Relaxed structures: In8Sn3

Films of In8Sn3 with (100) faces were cut to different thicknesses. Each has the bulk's composition, and bare surfaces. Indices refer to the conventional cell of the ordered crystal (C2/m). On the cubic axes of the simpler crystal in which In and Sn aren't told apart, (100) is of the type {510}. The in-plane lattice was held at the bulk's, and all atoms relaxed.

In8Sn3 (C2/m), relaxed in PBEsol:
{"group": "C2/m", "cell": {"a": 10.784, "b": 4.773, "c": 11.317, "beta": 102.57}, "sites": [["In", "4i", 0.0473, 0.5, 0.8181], ["In", "4i", 0.1355, 0.5, 0.453], ["In", "4i", 0.1812, 0, 0.2726], ["In", "4i", 0.2265, 0.5, 0.0903], ["Sn", "2a", 0, 0, 0], ["Sn", "4i", 0.0935, 0, 0.635]]}

The (100) surface of In8Sn3 (C2/m), 5.1 Å film, relaxed in r2SCAN:
11
Lattice="4.8249 0 0 0 11.3749 0 0 0 17.6252" pbc="T T F"
In 0 9.698 6.794
In 2.412 7.49 7.205
In 0 5.46 7.31
Sn 2.412 3.471 7.679
In 0 1.246 7.848
Sn 2.412 10.188 8.813
In 0 7.755 9.778
Sn 2.412 5.53 9.946
In 0 3.541 10.315
In 2.412 1.511 10.42
In 0 10.678 10.831

The (100) surface of In8Sn3 (C2/m), 5.1 Å film, relaxed in PBEsol:
11
Lattice="4.771 0 0 0 11.3314 0 0 0 17.6252" pbc="T T F"
In 0 9.549 6.852
In 2.386 7.396 7.233
In 0 5.416 7.392
Sn 2.386 3.433 7.673
In 0 1.193 7.829
Sn 2.386 10.149 8.813
In 0 7.774 9.796
Sn 2.386 5.534 9.952
In 0 3.551 10.233
In 2.386 1.571 10.392
In 0 10.749 10.774

The (100) surface of In8Sn3 (C2/m), 10.2 Å film, relaxed in r2SCAN:
22
Lattice="4.8249 0 0 0 11.3749 0 0 0 22.7179" pbc="T T F"
In 0 9.302 6.642
In 2.412 7.167 6.797
In 0 4.941 7.16
Sn 2.412 2.775 7.896
In 0 0.707 8.047
Sn 2.412 9.67 8.943
In 0 7.463 9.288
Sn 2.412 5.367 9.568
In 0 3.368 10.197
In 2.412 1.185 10.511
In 0 10.652 10.938
In 2.412 8.537 11.78
In 0 6.629 12.206
In 2.412 4.446 12.521
Sn 0 2.447 13.15
In 2.412 0.351 13.43
Sn 0 9.519 13.775
In 2.412 7.107 14.671
Sn 0 5.039 14.822
In 2.412 2.873 15.558
In 0 0.647 15.921
In 2.412 9.887 16.075

The (100) surface of In8Sn3 (C2/m), 10.2 Å film, relaxed in PBEsol:
22
Lattice="4.771 0 0 0 11.3314 0 0 0 22.7179" pbc="T T F"
In 0 9.41 6.623
In 2.386 7.275 6.885
In 0 5.115 7.286
Sn 2.386 2.954 8.018
In 0 0.811 8.222
Sn 2.386 9.911 8.855
In 0 7.726 9.28
Sn 2.386 5.597 9.689
In 0 3.526 10.193
In 2.386 1.354 10.665
In 0 10.633 11.06
In 2.386 8.483 11.658
In 0 6.43 12.053
In 2.386 4.258 12.525
Sn 0 2.188 13.029
In 2.386 0.058 13.438
Sn 0 9.205 13.863
In 2.386 6.973 14.496
Sn 0 4.83 14.7
In 2.386 2.67 15.431
In 0 0.51 15.833
In 2.386 9.705 16.095

The (100) surface of In8Sn3 (C2/m), 15.3 Å film, relaxed in r2SCAN (doubtful: the cells may differ in a second way, such as a distortion that only some of them made, so their differences needn't come from the stated change):
33
Lattice="4.8249 0 0 0 11.3749 0 0 0 27.8106" pbc="T T F"
In 0 5.246 6.827
In 2.412 7.421 6.917
In 0 9.511 6.903
In 0 1.172 7.431
Sn 2.412 3.147 7.397
Sn 2.412 10.022 8.956
In 0 7.626 9.471
Sn 2.412 5.558 9.554
In 0 3.622 9.675
In 2.412 1.464 10.119
In 0 10.568 10.974
In 2.412 8.394 11.702
Sn 0 1.99 12.248
In 0 6.116 12.238
In 2.412 4.086 12.493
In 2.412 11.289 13.306
Sn 0 9.001 13.905
In 2.412 6.713 14.505
In 2.412 2.541 15.317
In 0 0.511 15.573
Sn 0 4.637 15.563
In 2.412 9.608 16.109
In 0 7.434 16.836
In 2.412 5.163 17.692
In 0 3.005 18.136
Sn 2.412 1.07 18.256
In 0 10.376 18.34
Sn 2.412 7.98 18.854
Sn 2.412 3.48 20.414
In 0 5.455 20.38
In 0 8.491 20.907
In 2.412 10.581 20.894
In 0 1.381 20.983

The (100) surface of In8Sn3 (C2/m), 15.3 Å film, relaxed in PBEsol:
33
Lattice="4.771 0 0 0 11.3314 0 0 0 27.8106" pbc="T T F"
In 0 9.42 6.675
In 2.386 7.354 6.942
In 0 5.203 7.135
Sn 2.386 3.129 7.746
In 0 0.997 7.931
Sn 2.386 10.092 8.771
In 0 7.815 9.385
Sn 2.386 5.665 9.68
In 0 3.591 10.005
In 2.386 1.475 10.501
In 0 10.661 10.985
In 2.386 8.466 11.613
In 0 6.246 12.084
In 2.386 4.176 12.532
Sn 0 2.055 12.75
In 2.386 11.175 13.372
Sn 0 8.967 13.905
In 2.386 6.758 14.439
Sn 0 4.547 15.06
In 2.386 2.426 15.279
In 0 0.356 15.727
In 2.386 9.467 16.197
In 0 7.272 16.826
In 2.386 5.126 17.31
In 0 3.011 17.806
Sn 2.386 0.937 18.131
In 0 10.119 18.426
Sn 2.386 7.842 19.039
In 0 5.605 19.879
Sn 2.386 3.472 20.065
In 0 1.399 20.676
In 2.386 10.579 20.869
In 0 8.513 21.136
